Relaxed structures: NbS2

Hydrostatic pressure was applied to NbS2. The atoms and the lattice relaxed at each pressure.

NbS2 (R-3m), relaxed in r2SCAN+rVV10 (VASP):
{"group": "R-3m", "cell": {"a": 3.385, "c": 18.245}, "sites": [["Nb", "3a", 0, 0, 0], ["S", "6c", 0, 0, 0.2491]]}

NbS2 (R-3m), at 0.5 GPa, relaxed in r2SCAN+D3(BJ) (our DFT code):
{"group": "R-3m", "cell": {"a": 3.363, "c": 17.962}, "sites": [["Nb", "3a", 0, 0, 0], ["S", "6c", 0, 0, 0.2483]]}

NbS2 (R-3m), at 0.5 GPa, relaxed in rVV10 (our DFT code):
{"group": "R-3m", "cell": {"a": 3.401, "c": 18.103}, "sites": [["Nb", "3a", 0, 0, 0], ["S", "6c", 0, 0, 0.2477]]}

NbS2 (R-3m), at 0.5 GPa, relaxed in BEEF-vdW (VASP):
{"group": "R-3m", "cell": {"a": 3.376, "c": 18.939}, "sites": [["Nb", "3a", 0, 0, 0], ["S", "6c", 0, 0, 0.2519]]}

NbS2 (R-3m), at 0.5 GPa, relaxed in r2SCAN+rVV10 (VASP):
{"group": "R-3m", "cell": {"a": 3.378, "c": 18.095}, "sites": [["Nb", "3a", 0, 0, 0], ["S", "6c", 0, 0, 0.2483]]}

NbS2 (R-3m), at 0.5 GPa, relaxed in HSE06+D3(BJ) (our DFT code):
{"group": "R-3m", "cell": {"a": 3.289, "c": 17.495}, "sites": [["Nb", "3a", 0, 0, 0], ["S", "6c", 0, 0, 0.2452]]}

NbS2 (R-3m), at 0.5 GPa, relaxed in LDA (SIESTA):
{"group": "R-3m", "cell": {"a": 3.292, "c": 17.605}, "sites": [["Nb", "3a", 0, 0, 0], ["S", "6c", 0, 0, 0.2451]]}

NbS2 (R-3m), at 1 GPa, relaxed in r2SCAN+D3(BJ) (our DFT code):
{"group": "R-3m", "cell": {"a": 3.357, "c": 17.843}, "sites": [["Nb", "3a", 0, 0, 0], ["S", "6c", 0, 0, 0.2477]]}

NbS2 (R-3m), at 1 GPa, relaxed in rVV10 (our DFT code):
{"group": "R-3m", "cell": {"a": 3.394, "c": 17.989}, "sites": [["Nb", "3a", 0, 0, 0], ["S", "6c", 0, 0, 0.247]]}

NbS2 (R-3m), at 1 GPa, relaxed in BEEF-vdW (VASP):
{"group": "R-3m", "cell": {"a": 3.368, "c": 18.608}, "sites": [["Nb", "3a", 0, 0, 0], ["S", "6c", 0, 0, 0.2503]]}

NbS2 (R-3m), at 1 GPa, relaxed in r2SCAN+rVV10 (VASP):
{"group": "R-3m", "cell": {"a": 3.372, "c": 17.971}, "sites": [["Nb", "3a", 0, 0, 0], ["S", "6c", 0, 0, 0.2477]]}

NbS2 (R-3m), at 1 GPa, relaxed in HSE06+D3(BJ) (our DFT code):
{"group": "R-3m", "cell": {"a": 3.283, "c": 17.411}, "sites": [["Nb", "3a", 0, 0, 0], ["S", "6c", 0, 0, 0.2447]]}

NbS2 (R-3m), at 1 GPa, relaxed in LDA (SIESTA):
{"group": "R-3m", "cell": {"a": 3.286, "c": 17.511}, "sites": [["Nb", "3a", 0, 0, 0], ["S", "6c", 0, 0, 0.2446]]}

NbS2 (R-3m), at 1.5 GPa, relaxed in r2SCAN+D3(BJ) (our DFT code):
{"group": "R-3m", "cell": {"a": 3.35, "c": 17.74}, "sites": [["Nb", "3a", 0, 0, 0], ["S", "6c", 0, 0, 0.2471]]}

NbS2 (R-3m), at 1.5 GPa, relaxed in rVV10 (our DFT code):
{"group": "R-3m", "cell": {"a": 3.387, "c": 17.893}, "sites": [["Nb", "3a", 0, 0, 0], ["S", "6c", 0, 0, 0.2465]]}

NbS2 (R-3m), at 1.5 GPa, relaxed in LDA (GPAW):
{"group": "R-3m", "cell": {"a": 3.265, "c": 17.416}, "sites": [["Nb", "3a", 0, 0, 0], ["S", "6c", 0, 0, 0.2445]]}

NbS2 (R-3m), at 1.5 GPa, relaxed in BEEF-vdW (VASP):
{"group": "R-3m", "cell": {"a": 3.36, "c": 18.356}, "sites": [["Nb", "3a", 0, 0, 0], ["S", "6c", 0, 0, 0.2491]]}

NbS2 (R-3m), at 1.5 GPa, relaxed in r2SCAN+rVV10 (VASP):
{"group": "R-3m", "cell": {"a": 3.365, "c": 17.86}, "sites": [["Nb", "3a", 0, 0, 0], ["S", "6c", 0, 0, 0.2471]]}

NbS2 (R-3m), at 1.5 GPa, relaxed in HSE06+D3(BJ) (our DFT code):
{"group": "R-3m", "cell": {"a": 3.277, "c": 17.338}, "sites": [["Nb", "3a", 0, 0, 0], ["S", "6c", 0, 0, 0.2443]]}
